CoAuIn2 (P-3m1)

The starting structure is that of NiAuSn2 (P-3m1), with Sn replaced by In and Ni replaced by Co.

PBEsol: plane-wave DFT (our DFT code), gave the structure
HSE06: hybrid DFT (our DFT code), at the PBEsol geometry
SevenNet-0: machine-learned potential, relaxed for itself

Computing times, on virtual CPUs of a shared AMD EPYC server
Method | k-points | One run
PBEsol (our DFT code) | 11×11×8 | 26 s on 1 CPU
TM (VASP) | 11×11×8 | not given
r2SCAN (our DFT code) | 11×11×8 | 25 s on 1 CPU
HSE06 (our DFT code) | 10×10×8 | 58 s on 6 CPUs
SevenNet-0 | n/a | under 1 s on 1 CPU
PBEsol+DMFT (w2dynamics) | 10×10×6 | not given
One run is the wall time to compute the 4-atom cell from scratch, at fixed geometry with those k-points, plus any analysis of its bands, orbitals and charges, which differs between methods. DMFT's k-points and times are for primitive cells, which can have fewer atoms, and one run covers its bands and all the iterations of its loop.

The properties listed below are for a state with no moment on Co. The Fermi velocity is from interpolated bands, which at times puts it 10 to 20% too low. HSE06 tends to make a metal's bands too wide and its moments too large, so a GGA is often nearer to measurement. The density of states is a broadened average over interpolated bands, and can be 20% or more from the value at the Fermi level itself.

data_CoAuIn2
_symmetry_space_group_name_H-M 'P-3m1'
_symmetry_Int_Tables_number 164
_cell_length_a 4.096
_cell_length_b 4.096
_cell_length_c 5.277
_cell_angle_alpha 90
_cell_angle_beta 90
_cell_angle_gamma 120
loop_
_atom_site_label
_atom_site_fract_x
_atom_site_fract_y
_atom_site_fract_z
Co1 0 0 0
In1 0.3333 0.6667 0.207
Au1 0 0 0.5

Property | Method and value
Formation energy (eV/atom) | PBEsol gives −0.016, SevenNet-0 gives 0.001
Volume per atom (Å³) | PBEsol gives 19.16, SevenNet-0 gives 19.84
Bulk modulus (GPa) | PBEsol gives 105, SevenNet-0 gives 83
Density of states at E_F (states/eV per atom) | PBEsol gives 0.62, HSE06 gives 0.41
Shear modulus (GPa) | PBEsol gives 29, SevenNet-0 gives 20
Debye temperature from elasticity (K) | PBEsol gives 208, SevenNet-0 gives 176
Highest phonon at Γ (cm⁻¹) | PBEsol gives 204, SevenNet-0 gives 149
Mean Fermi velocity (10⁵ m/s) | PBEsol gives 4.5, HSE06 gives 6.9

It has no band gap in PBEsol. It has none in HSE06 either. Dynamical mean-field theory (PBEsol+DMFT in w2dynamics; U = 7.3 eV and J = 0.88 eV on Co d) describes the paramagnet at 600 K. Such results depend on U and J. The paramagnet is a Fermi liquid. It has a mass enhancement of 1.4 and no large unscreened d moment.

At 0 K, PBEsol finds no imaginary vibration at the zone centre.